Monoclinic AlGa3Sb2Bi2 from first principles

This crystal was derived from Ga2SbBi (I-42d; itself made from GaSb by substitution) by replacing 25% of the Ga by Al in an ordered pattern.

PBE: plane-wave DFT (VASP), gave the structure
PET-OMat-S+D3(BJ): machine-learned potential, relaxed for itself

Computing times, on virtual CPUs of a shared server
Method | k-points | One run
PBE (VASP) | 6×6×6 | 2.9 min on 4 CPUs
HSE06 (VASP) | 3×3×3 | 12 min on 8 CPUs
PET-OMat-S+D3(BJ) | n/a | 1.4 s on 1 CPU
One run is the wall time to compute the 8-atom cell from scratch, at fixed geometry with those k-points, plus any analysis of its bands, orbitals and charges, which differs between methods.

The crystal is monoclinic (C2). Its primitive cell in extended XYZ format, in Å:
8
Lattice="3.1691 3.1669 6.329 -3.1645 -3.1669 6.3267 3.1645 -3.1669 -6.3267" pbc="T T T"
Al 1.585 -1.65 4.746
Ga 1.583 -1.516 -1.581
Ga 1.65 1.582 7.91
Ga 1.521 -4.752 1.583
Sb 0.001 -0.001 0.001
Sb 0 -3.168 3.163
Bi 3.165 -3.165 -0.002
Bi 3.17 0.002 3.168

At 0 K, PET-OMat-S+D3(BJ) finds no imaginary vibration in a supercell of 64 atoms.

Method | Formation energy (eV/atom) | Volume per atom (Å³) | Bulk modulus (GPa)
PBE | −0.065 | 31.73 | n/a
PET-OMat-S+D3(BJ) | 0.029 | 30.51 | 46

It has no band gap in PBE.